Relaxed structures: Ca6Mg5Al

Films of Ca6Mg5Al were cut with (001) or (100) faces. Each has the bulk's composition, and bare surfaces. Indices refer to the conventional cell of the ordered crystal (Immm). On the cubic axes of the simpler crystal in which Mg and Al aren't told apart, (001) is of the type {110} and (100) is of the type {110}. The in-plane lattice was held at the bulk's, and all atoms relaxed.

Ca6Mg5Al (Immm), relaxed in PBEsol:
{"group": "Immm", "cell": {"a": 5.457, "b": 7.821, "c": 16.38}, "sites": [["Al", "2c", 0, 0, 0.5], ["Ca", "4g", 0, 0.2636, 0], ["Ca", "8l", 0, 0.2428, 0.3384], ["Mg", "2b", 0, 0.5, 0.5], ["Mg", "4i", 0, 0, 0.1656], ["Mg", "4j", 0, 0.5, 0.1729]]}

The (001) surface of Ca6Mg5Al (Immm), 8.2 Å film, relaxed in r2SCAN:
12
Lattice="7.891 0.0027 0 -0.0019 5.5294 0 0 0 18.6772" pbc="T T F"
Mg -0.001 2.765 6.512
Ca 1.91 0.001 6.68
Ca 5.981 0.002 6.68
Mg 3.945 2.766 6.824
Al 0 0 9.339
Mg 3.945 0.001 9.339
Ca 1.827 2.765 9.339
Ca 6.062 2.767 9.339
Mg 3.945 2.766 11.853
Ca 1.91 0.001 11.997
Ca 5.981 0.002 11.997
Mg -0.001 2.765 12.166

The (001) surface of Ca6Mg5Al (Immm), 8.2 Å film, relaxed in PBEsol:
12
Lattice="7.8171 0.0027 0 -0.0019 5.4587 0 0 0 18.6772" pbc="T T F"
Mg -0.001 2.729 6.564
Ca 1.892 0.001 6.712
Ca 5.925 0.002 6.712
Mg 3.908 2.731 6.851
Al 0 0 9.339
Mg 3.909 0.001 9.339
Ca 1.808 2.73 9.339
Ca 6.007 2.731 9.339
Mg 3.908 2.731 11.826
Ca 1.892 0.001 11.966
Ca 5.925 0.002 11.966
Mg -0.001 2.729 12.113

The (100) surface of Ca6Mg5Al (Immm), 8.2 Å film, relaxed in r2SCAN:
36
Lattice="16.5981 0 0 0 7.891 0 0 0 18.4573" pbc="T T F"
Ca 2.597 2.048 6.39
Ca 14.002 2.048 6.39
Ca 2.601 5.835 6.391
Ca 13.998 5.835 6.391
Mg 5.41 7.889 6.462
Mg 11.188 7.889 6.462
Ca 8.299 1.88 6.561
Al 0 3.947 6.624
Mg 5.474 3.94 6.643
Mg 11.125 3.94 6.643
Ca 8.299 6.003 6.561
Mg 0 7.882 6.765
Ca 5.588 1.869 9.229
Ca 11.01 1.869 9.229
Ca 0 2.136 9.226
Mg 2.845 3.942 9.229
Mg 8.299 3.942 9.229
Mg 13.753 3.942 9.229
Ca 0 5.748 9.231
Ca 5.588 6.014 9.228
Ca 11.01 6.014 9.228
Mg 2.7 7.887 9.229
Al 8.299 7.887 9.229
Mg 13.898 7.887 9.229
Mg 0 0.001 11.692
Al 0 3.937 11.833
Mg 5.474 3.943 11.815
Mg 11.125 3.943 11.815
Ca 8.299 1.88 11.896
Ca 8.299 6.003 11.896
Mg 5.41 7.886 11.995
Mg 11.188 7.886 11.995
Ca 2.601 2.048 12.066
Ca 13.998 2.048 12.066
Ca 2.597 5.835 12.067
Ca 14.002 5.835 12.067

The (100) surface of Ca6Mg5Al (Immm), 8.2 Å film, relaxed in PBEsol:
36
Lattice="16.3834 0 0 0 7.8171 0 0 0 18.4573" pbc="T T F"
Ca 2.562 2.03 6.412
Ca 13.822 2.03 6.412
Ca 2.565 5.779 6.412
Ca 13.819 5.779 6.412
Mg 5.337 7.815 6.514
Mg 11.046 7.815 6.514
Ca 8.192 1.862 6.599
Ca 8.192 5.948 6.599
Al 0 3.908 6.684
Mg 5.404 3.904 6.665
Mg 10.979 3.904 6.665
Mg 0 7.81 6.774
Ca 5.515 1.854 9.229
Ca 10.869 1.854 9.229
Ca 0 2.095 9.227
Mg 2.778 3.905 9.229
Mg 8.192 3.905 9.229
Mg 13.605 3.905 9.229
Ca 0 5.715 9.231
Ca 5.515 5.955 9.228
Ca 10.869 5.955 9.228
Mg 2.668 7.813 9.229
Al 8.192 7.813 9.229
Mg 13.715 7.813 9.229
Mg 0 0 11.683
Al 0 3.902 11.773
Mg 5.404 3.906 11.792
Mg 10.979 3.906 11.792
Ca 8.192 1.862 11.858
Ca 8.192 5.948 11.858
Mg 5.337 7.812 11.943
Mg 11.046 7.812 11.943
Ca 2.565 2.03 12.045
Ca 13.819 2.03 12.045
Ca 2.562 5.779 12.046
Ca 13.822 5.779 12.046
